Relaxed structures: Cu3Sn

In Cu3Sn, one Cu atom in 18 was replaced by Ru or W. All runs used one cell of 24 atoms, in which the atoms and the lattice relaxed.

Cu3Sn (P63/mmc), relaxed in HSE12s:
{"group": "P6_3/mmc", "cell": {"a": 5.563, "c": 4.346}, "sites": [["Cu", "6h", 0.1575, 0.315, 0.25], ["Sn", "2d", "1/3", "2/3", 0.75]]}

Ru substituting for Cu in Cu3Sn (P63/mmc), 1 in 18, relaxed in r2SCAN:
24
Lattice="5.5181 0 4.2915 -2.7509 4.7821 4.281 -2.7509 -4.7821 4.281" pbc="T T T"
Cu -1.274 -0.693 3.18
Cu 1.306 -0.73 3.194
Cu -0.009 1.496 3.229
Sn -2.719 -1.608 5.322
Cu 1.283 0.767 5.331
Cu 4.178 0.752 5.346
Cu -2.759 3.306 5.339
Cu -1.529 -4.051 5.363
Ru 0.007 -1.635 5.356
Sn 2.732 -1.608 5.389
Cu -1.269 0.767 5.381
Sn 0.007 3.225 5.356
Cu 2.766 -3.336 7.501
Sn 0.011 -3.198 7.485
Cu -4.208 -0.756 7.48
Cu -1.293 -0.73 7.517
Cu 1.288 -0.693 7.531
Cu 0.022 1.496 7.482
Sn -2.749 1.584 7.507
Sn 2.766 1.613 7.501
Cu 1.471 4.026 7.512
Cu -1.208 0.731 9.629
Cu 0.022 -1.476 9.653
Cu 1.354 0.752 9.657

Ru substituting for Cu in Cu3Sn (P63/mmc), 1 in 18, relaxed in PBEsol:
24
Lattice="5.49 0 4.2713 -2.7376 4.7548 4.2618 -2.7376 -4.7548 4.2618" pbc="T T T"
Cu -1.274 -0.695 3.168
Cu 1.3 -0.728 3.18
Cu -0.009 1.489 3.213
Cu -1.512 -4.024 5.339
Sn -2.709 -1.598 5.303
Ru 0.006 -1.62 5.331
Cu 4.161 0.747 5.323
Cu 1.279 0.763 5.308
Sn 0.006 3.205 5.331
Cu -2.743 3.284 5.317
Sn 2.722 -1.598 5.36
Cu -1.266 0.763 5.354
Cu -4.188 -0.752 7.448
Cu 0.022 1.489 7.449
Cu 2.751 -3.308 7.467
Sn 0.011 -3.181 7.456
Cu -1.288 -0.728 7.482
Cu 1.286 -0.695 7.495
Sn -2.736 1.574 7.468
Sn 2.751 1.602 7.467
Cu 1.463 4.003 7.476
Cu 0.018 -1.471 9.608
Cu -1.213 0.731 9.585
Cu 1.342 0.747 9.611

Ru substituting for Cu in Cu3Sn (P63/mmc), 1 in 18, relaxed in r2SCAN+SOC:
24
Lattice="5.5173 0 4.2921 -2.7503 4.7802 4.2814 -2.7503 -4.7802 4.2814" pbc="T T T"
Cu -1.276 -0.694 3.18
Cu 1.305 -0.73 3.194
Cu -0.009 1.495 3.23
Sn -2.718 -1.607 5.324
Cu 1.283 0.767 5.331
Cu 4.177 0.752 5.347
Cu -2.759 3.304 5.34
Cu -1.528 -4.049 5.364
Ru 0.007 -1.635 5.356
Sn 2.732 -1.607 5.388
Cu -1.269 0.767 5.381
Sn 0.007 3.225 5.356
Cu 2.766 -3.332 7.502
Sn 0.012 -3.197 7.487
Cu -4.207 -0.756 7.481
Cu -1.292 -0.73 7.518
Cu 1.29 -0.694 7.533
Cu 0.023 1.495 7.483
Sn -2.748 1.583 7.507
Sn 2.766 1.613 7.502
Cu 1.471 4.025 7.513
Cu -1.208 0.731 9.63
Cu 0.022 -1.476 9.654
Cu 1.354 0.752 9.658

Ru substituting for Cu in Cu3Sn (P63/mmc), 1 in 18, relaxed in HSE06:
24
Lattice="5.5337 0 4.3564 -2.7538 4.8188 4.3395 -2.7538 -4.8188 4.3395" pbc="T T T"
Cu -1.285 -0.704 3.223
Cu 1.323 -0.749 3.245
Cu -0.006 1.521 3.278
Cu -1.526 -4.087 5.439
Ru 0.011 -1.677 5.431
Sn -2.699 -1.622 5.39
Cu 1.297 0.771 5.4
Cu 4.153 0.775 5.418
Cu -2.776 3.317 5.406
Sn 0.011 3.252 5.431
Sn 2.72 -1.622 5.472
Cu -1.275 0.771 5.463
Cu 2.778 -3.335 7.61
Sn 0.014 -3.212 7.564
Cu -4.193 -0.767 7.58
Cu -1.301 -0.749 7.618
Cu 1.306 -0.704 7.64
Cu 0.028 1.521 7.584
Sn -2.746 1.606 7.638
Sn 2.778 1.631 7.61
Cu 1.461 4.052 7.622
Cu 0.044 -1.501 9.797
Cu -1.206 0.732 9.763
Cu 1.402 0.775 9.801

Ru substituting for Cu in Cu3Sn (P63/mmc), 1 in 18, relaxed in HSE12s:
24
Lattice="5.536 0 4.3758 -2.7548 4.8311 4.3587 -2.7548 -4.8311 4.3587" pbc="T T T"
Cu -1.286 -0.707 3.236
Cu 1.325 -0.75 3.261
Cu -0.007 1.529 3.292
Sn -2.691 -1.626 5.413
Cu 1.297 0.769 5.423
Cu 4.149 0.782 5.439
Cu -2.782 3.322 5.428
Cu -1.52 -4.099 5.461
Ru 0.011 -1.69 5.455
Sn 2.713 -1.626 5.498
Cu -1.275 0.769 5.487
Sn 0.011 3.257 5.455
Cu 2.779 -3.34 7.643
Sn 0.013 -3.214 7.589
Cu -4.189 -0.77 7.613
Cu 0.029 1.529 7.619
Sn 2.779 1.636 7.643
Cu -1.303 -0.75 7.65
Cu 1.308 -0.707 7.674
Sn -2.745 1.617 7.68
Cu 1.456 4.061 7.656
Cu 0.049 -1.509 9.841
Cu -1.212 0.732 9.808
Cu 1.409 0.782 9.848

W substituting for Cu in Cu3Sn (P63/mmc), 1 in 18, relaxed in r2SCAN:
24
Lattice="5.5601 0 4.2972 -2.763 4.8244 4.2752 -2.763 -4.8244 4.2752" pbc="T T T"
Cu 1.368 -0.77 3.209
Cu -1.171 -0.624 3.186
Cu 0.037 1.564 3.214
Sn -2.768 -1.612 5.245
Cu 1.29 0.771 5.325
Cu -2.746 3.368 5.328
Cu -1.476 -4.068 5.373
W 0.014 -1.629 5.353
Cu -1.261 0.771 5.381
Cu 4.255 0.751 5.36
Sn 0.014 3.251 5.353
Sn 2.796 -1.612 5.462
Sn -2.791 1.573 7.436
Cu 2.794 -3.505 7.502
Sn 0.057 -3.252 7.545
Cu -4.206 -0.819 7.464
Cu -1.34 -0.77 7.497
Cu 1.199 -0.624 7.52
Cu -0.009 1.564 7.492
Sn 2.794 1.619 7.502
Cu 1.471 4.006 7.517
Cu -1.259 0.756 9.609
Cu 1.334 0.751 9.643
Cu 0.011 -1.457 9.653

W substituting for Cu in Cu3Sn (P63/mmc), 1 in 18, relaxed in PBEsol:
24
Lattice="5.5316 0 4.2781 -2.7504 4.7928 4.2582 -2.7504 -4.7928 4.2582" pbc="T T T"
Cu 1.36 -0.766 3.194
Cu -1.179 -0.631 3.174
Cu 0.035 1.548 3.201
Sn -2.763 -1.601 5.233
Cu -1.459 -4.037 5.349
W 0.013 -1.611 5.331
Cu 4.241 0.743 5.338
Cu 1.286 0.765 5.306
Sn 0.013 3.226 5.331
Cu -2.729 3.339 5.309
Sn 2.789 -1.601 5.429
Cu -1.261 0.765 5.356
Cu -4.192 -0.806 7.436
Sn -2.78 1.564 7.4
Cu 2.779 -3.454 7.47
Sn 0.055 -3.229 7.521
Cu -1.335 -0.766 7.468
Cu 1.204 -0.631 7.488
Cu -0.01 1.548 7.461
Sn 2.779 1.606 7.47
Cu 1.468 3.987 7.484
Cu 0.004 -1.454 9.611
Cu 1.317 0.743 9.602
Cu -1.266 0.755 9.571

W substituting for Cu in Cu3Sn (P63/mmc), 1 in 18, relaxed in r2SCAN+SOC:
24
Lattice="5.5565 0 4.2965 -2.763 4.8234 4.2768 -2.763 -4.8234 4.2768" pbc="T T T"
Cu 1.364 -0.769 3.207
Cu -1.179 -0.629 3.187
Cu 0.035 1.558 3.217
Sn -2.77 -1.612 5.254
Cu 1.289 0.77 5.328
Cu -2.745 3.366 5.33
Cu -1.475 -4.067 5.374
W 0.013 -1.628 5.354
Cu 4.254 0.75 5.361
Cu -1.264 0.77 5.38
Sn 0.013 3.249 5.354
Sn 2.796 -1.612 5.454
Sn -2.791 1.573 7.437
Cu 2.791 -3.493 7.502
Sn 0.054 -3.251 7.548
Cu -4.209 -0.814 7.468
Cu -1.338 -0.769 7.501
Cu 1.204 -0.629 7.521
Cu -0.009 1.558 7.491
Sn 2.791 1.62 7.502
Cu 1.472 4.01 7.517
Cu 1.328 0.75 9.644
Cu -1.263 0.757 9.611
Cu 0.007 -1.457 9.655

W substituting for Cu in Cu3Sn (P63/mmc), 1 in 18, relaxed in HSE06:
24
Lattice="5.5738 0 4.3574 -2.7682 4.8639 4.333 -2.7682 -4.8639 4.333" pbc="T T T"
Cu 1.365 -0.796 3.249
Cu -1.217 -0.655 3.23
Cu 0.029 1.564 3.271
Sn -2.748 -1.616 5.342
Cu -1.48 -4.114 5.446
W 0.016 -1.678 5.426
Cu 1.306 0.775 5.393
Cu 4.223 0.78 5.43
Sn 0.016 3.276 5.426
Cu -2.772 3.374 5.397
Sn 2.779 -1.616 5.511
Cu -1.275 0.775 5.46
Cu 2.802 -3.448 7.605
Sn 0.05 -3.272 7.622
Cu -4.215 -0.803 7.573
Cu -1.334 -0.796 7.603
Cu 1.249 -0.655 7.622
Sn -2.787 1.591 7.563
Cu 0.002 1.564 7.582
Sn 2.802 1.646 7.605
Cu 1.478 4.061 7.613
Cu -1.257 0.75 9.74
Cu 0.035 -1.49 9.788
Cu 1.382 0.78 9.781

W substituting for Cu in Cu3Sn (P63/mmc), 1 in 18, relaxed in HSE12s:
24
Lattice="5.5697 0 4.377 -2.7671 4.8832 4.3537 -2.7671 -4.8832 4.3537" pbc="T T T"
Cu -1.229 -0.664 3.245
Cu 1.362 -0.8 3.263
Cu 0.026 1.566 3.286
Sn -2.738 -1.618 5.373
Cu 1.304 0.776 5.418
Cu -2.778 3.384 5.422
Cu -1.477 -4.137 5.47
W 0.015 -1.702 5.452
Sn 2.768 -1.618 5.53
Cu -1.274 0.776 5.486
Cu 4.209 0.791 5.453
Sn 0.015 3.283 5.452
Cu 2.8 -3.441 7.64
Cu -4.212 -0.799 7.61
Cu -1.332 -0.8 7.64
Sn -2.783 1.601 7.607
Cu 0.004 1.566 7.618
Sn 2.8 1.658 7.64
Cu 1.475 4.084 7.648
Sn 0.045 -3.282 7.651
Cu 1.259 -0.664 7.659
Cu 0.041 -1.499 9.836
Cu -1.26 0.747 9.787
Cu 1.391 0.791 9.828
